Relaxed structures: PuOs2Ge2

In PuOs2Ge2, every Pu atom was replaced by Sc, Y, La or Lu. Each began in the structure of PuOs2Ge2, and the atoms and the lattice relaxed within its symmetry.

PuOs2Ge2 (I4/mmm), spin-polarized, relaxed in LDA (our DFT code):
{"group": "I4/mmm", "cell": {"a": 4.114, "c": 10.062}, "sites": [["Ge", "4e", 0, 0, 0.3776], ["Os", "4d", 0, 0.5, 0.25], ["Pu", "2a", 0, 0, 0]]}

ScOs2Ge2 (I4/mmm), relaxed in LDA (our DFT code):
{"group": "I4/mmm", "cell": {"a": 4.118, "c": 9.67}, "sites": [["Ge", "4e", 0, 0, 0.3778], ["Os", "4d", 0, 0.5, 0.25], ["Sc", "2a", 0, 0, 0]]}

ScOs2Ge2 (I4/mmm), relaxed in r2SCAN (our DFT code):
{"group": "I4/mmm", "cell": {"a": 4.189, "c": 9.679}, "sites": [["Ge", "4e", 0, 0, 0.3755], ["Os", "4d", 0, 0.5, 0.25], ["Sc", "2a", 0, 0, 0]]}

ScOs2Ge2 (I4/mmm), relaxed in HSE06 (our DFT code):
{"group": "I4/mmm", "cell": {"a": 4.227, "c": 9.485}, "sites": [["Ge", "4e", 0, 0, 0.3722], ["Os", "4d", 0, 0.5, 0.25], ["Sc", "2a", 0, 0, 0]]}

YOs2Ge2 (I4/mmm), relaxed in LDA (our DFT code):
{"group": "I4/mmm", "cell": {"a": 4.159, "c": 9.867}, "sites": [["Ge", "4e", 0, 0, 0.3753], ["Os", "4d", 0, 0.5, 0.25], ["Y", "2a", 0, 0, 0]]}

YOs2Ge2 (I4/mmm), relaxed in r2SCAN (our DFT code):
{"group": "I4/mmm", "cell": {"a": 4.236, "c": 9.888}, "sites": [["Ge", "4e", 0, 0, 0.3724], ["Os", "4d", 0, 0.5, 0.25], ["Y", "2a", 0, 0, 0]]}

YOs2Ge2 (I4/mmm), relaxed in HSE06 (our DFT code):
{"group": "I4/mmm", "cell": {"a": 4.259, "c": 9.756}, "sites": [["Ge", "4e", 0, 0, 0.3696], ["Os", "4d", 0, 0.5, 0.25], ["Y", "2a", 0, 0, 0]]}

LaOs2Ge2 (I4/mmm), relaxed in LDA (our DFT code):
{"group": "I4/mmm", "cell": {"a": 4.218, "c": 10.136}, "sites": [["Ge", "4e", 0, 0, 0.3702], ["La", "2a", 0, 0, 0], ["Os", "4d", 0, 0.5, 0.25]]}

LaOs2Ge2 (I4/mmm), relaxed in r2SCAN (our DFT code):
{"group": "I4/mmm", "cell": {"a": 4.302, "c": 10.205}, "sites": [["Ge", "4e", 0, 0, 0.3659], ["La", "2a", 0, 0, 0], ["Os", "4d", 0, 0.5, 0.25]]}

LaOs2Ge2 (I4/mmm), relaxed in HSE06 (our DFT code):
{"group": "I4/mmm", "cell": {"a": 4.308, "c": 10.098}, "sites": [["Ge", "4e", 0, 0, 0.3644], ["La", "2a", 0, 0, 0], ["Os", "4d", 0, 0.5, 0.25]]}

LuOs2Ge2 (I4/mmm), relaxed in LDA (our DFT code):
{"group": "I4/mmm", "cell": {"a": 4.147, "c": 9.735}, "sites": [["Ge", "4e", 0, 0, 0.3765], ["Lu", "2a", 0, 0, 0], ["Os", "4d", 0, 0.5, 0.25]]}

LuOs2Ge2 (I4/mmm), relaxed in r2SCAN (our DFT code):
{"group": "I4/mmm", "cell": {"a": 4.226, "c": 9.736}, "sites": [["Ge", "4e", 0, 0, 0.3736], ["Lu", "2a", 0, 0, 0], ["Os", "4d", 0, 0.5, 0.25]]}

LuOs2Ge2 (I4/mmm), relaxed in HSE06 (our DFT code):
{"group": "I4/mmm", "cell": {"a": 4.253, "c": 9.636}, "sites": [["Ge", "4e", 0, 0, 0.3708], ["Lu", "2a", 0, 0, 0], ["Os", "4d", 0, 0.5, 0.25]]}

LaOs2Ge2 (I4/mmm), held on the lattice of PuOs2Ge2, relaxed in PBEsol (VASP):
{"group": "I4/mmm", "cell": {"a": 4.146, "c": 10.122}, "sites": [["Ge", "4e", 0, 0, 0.3746], ["La", "2a", 0, 0, 0], ["Os", "4d", 0, 0.5, 0.25]]}

LaOs2Ge2 (I4/mmm), held on the lattice of PuOs2Ge2, relaxed in LDA (our DFT code):
{"group": "I4/mmm", "cell": {"a": 4.114, "c": 10.063}, "sites": [["Ge", "4e", 0, 0, 0.3748], ["La", "2a", 0, 0, 0], ["Os", "4d", 0, 0.5, 0.25]]}

LaOs2Ge2 (I4/mmm), held on the lattice of PuOs2Ge2, relaxed in r2SCAN (our DFT code):
{"group": "I4/mmm", "cell": {"a": 4.225, "c": 10.102}, "sites": [["Ge", "4e", 0, 0, 0.37], ["La", "2a", 0, 0, 0], ["Os", "4d", 0, 0.5, 0.25]]}

LaOs2Ge2 (I4/mmm), held on the lattice of PuOs2Ge2, relaxed in HSE06 (our DFT code):
{"group": "I4/mmm", "cell": {"a": 4.265, "c": 9.943}, "sites": [["Ge", "4e", 0, 0, 0.3669], ["La", "2a", 0, 0, 0], ["Os", "4d", 0, 0.5, 0.25]]}
